Relaxed structures: NbCoGe

Films of NbCoGe with (11-20) faces were cut to different thicknesses. Each has the bulk's composition, and bare surfaces. Indices refer to the conventional cell of the ordered crystal (P63mc). The in-plane lattice was held at the bulk's, and all atoms relaxed.

NbCoGe (P63mc), relaxed in r2SCAN (VASP):
{"group": "P6_3mc", "cell": {"a": 4.01, "c": 6.24}, "sites": [["Co", "2b", "1/3", "2/3", 0.1454], ["Ge", "2b", "1/3", "2/3", 0.7559], ["Nb", "2a", 0, 0, 0.0028]]}

The (11-20) surface of NbCoGe (P63mc), 4.0 Å film, relaxed in r2SCAN (VASP):
12
Lattice="6.2397 0 0 0 6.9458 0 0 0 15.0016" pbc="T T F"
Ge 1.76 1.379 6.138
Ge 4.88 5.567 6.138
Co 4.879 1.262 6.54
Co 1.759 5.684 6.54
Nb 0.2 3.473 7.125
Nb 3.319 3.473 7.125
Nb 0.2 0 7.876
Nb 3.319 0 7.876
Co 1.759 2.211 8.462
Co 4.879 4.735 8.462
Ge 4.88 2.094 8.864
Ge 1.76 4.852 8.864

The (11-20) surface of NbCoGe (P63mc), 4.0 Å film, relaxed in PBEsol (VASP):
12
Lattice="6.1358 0 0 0 6.9337 0 0 0 15.0016" pbc="T T F"
Ge 1.731 1.368 6.132
Ge 4.799 5.566 6.132
Co 4.796 1.289 6.542
Co 1.729 5.644 6.542
Nb 0.196 3.467 7.116
Nb 3.264 3.467 7.116
Nb 0.196 0 7.886
Nb 3.264 0 7.886
Co 1.729 2.177 8.46
Co 4.796 4.756 8.46
Ge 4.799 2.099 8.87
Ge 1.731 4.834 8.87

The (11-20) surface of NbCoGe (P63mc), 6.0 Å film, spin-polarized, relaxed in r2SCAN (VASP):
18
Lattice="6.2397 0 0 0 6.9458 0 0 0 17.0032" pbc="T T F"
Ge 1.576 1.244 6.37
Ge 4.696 5.701 6.37
Co 5.22 1.153 6.461
Co 2.1 5.793 6.461
Nb 0.028 3.46 6.646
Nb 3.148 3.485 6.646
Nb 0.055 0.097 8.502
Co 2.184 2.337 8.502
Ge 4.627 2.259 8.502
Co 5.303 4.608 8.502
Ge 1.507 4.687 8.502
Nb 3.175 6.849 8.502
Nb 0.028 3.46 10.357
Nb 3.148 3.485 10.357
Co 5.22 1.153 10.542
Co 2.1 5.793 10.542
Ge 1.576 1.244 10.633
Ge 4.696 5.701 10.633

The (11-20) surface of NbCoGe (P63mc), 6.0 Å film, spin-polarized, relaxed in PBEsol (VASP):
18
Lattice="6.1358 0 0 0 6.9337 0 0 0 17.0032" pbc="T T F"
Ge 1.544 1.22 6.332
Ge 4.612 5.714 6.332
Co 5.231 1.097 6.579
Co 2.163 5.837 6.579
Nb 6.128 3.443 6.666
Nb 3.06 3.49 6.666
Nb 0.033 0.061 8.502
Co 2.08 2.321 8.502
Ge 4.525 2.253 8.502
Co 5.148 4.613 8.502
Ge 1.458 4.681 8.502
Nb 3.101 6.872 8.502
Nb 6.128 3.443 10.337
Nb 3.06 3.49 10.337
Co 5.231 1.097 10.424
Co 2.163 5.837 10.424
Ge 1.544 1.22 10.671
Ge 4.612 5.714 10.671

The (11-20) surface of NbCoGe (P63mc), 8.0 Å film, relaxed in r2SCAN (VASP):
24
Lattice="6.2397 0 0 0 6.9458 0 0 0 19.0047" pbc="T T F"
Ge 1.526 1.242 6.343
Ge 4.646 5.704 6.343
Co 5.362 1.058 6.605
Nb 3.073 3.46 6.628
Nb 6.193 3.486 6.628
Co 2.242 5.888 6.605
Nb 0.016 0.001 8.437
Nb 3.136 6.944 8.437
Co 2.182 2.334 8.521
Ge 4.636 2.307 8.511
Ge 1.516 4.639 8.511
Co 5.302 4.612 8.521
Co 5.302 1.139 10.484
Ge 1.516 1.166 10.494
Co 2.182 5.807 10.484
Ge 4.636 5.78 10.494
Nb 0.016 3.474 10.568
Nb 3.136 3.471 10.568
Nb 6.193 0.013 12.377
Co 2.242 2.415 12.399
Co 5.362 4.531 12.399
Nb 3.073 6.933 12.377
Ge 4.646 2.231 12.662
Ge 1.526 4.715 12.662

The (11-20) surface of NbCoGe (P63mc), 8.0 Å film, relaxed in PBEsol (VASP):
24
Lattice="6.1358 0 0 0 6.9337 0 0 0 19.0047" pbc="T T F"
Ge 1.517 1.233 6.334
Ge 4.585 5.701 6.334
Co 5.244 1.075 6.595
Nb 3.052 3.454 6.642
Nb 6.119 3.479 6.642
Co 2.177 5.859 6.595
Nb 0.016 0.006 8.43
Nb 3.084 6.928 8.43
Co 2.119 2.321 8.514
Ge 4.569 2.304 8.525
Ge 1.501 4.629 8.525
Co 5.187 4.613 8.514
Co 5.187 1.146 10.49
Ge 1.501 1.163 10.48
Co 2.119 5.788 10.49
Ge 4.569 5.771 10.48
Nb 0.016 3.473 10.574
Nb 3.084 3.461 10.574
Nb 6.119 0.013 12.363
Co 2.177 2.392 12.41
Co 5.244 4.541 12.41
Nb 3.052 6.921 12.363
Ge 4.585 2.234 12.671
Ge 1.517 4.7 12.671
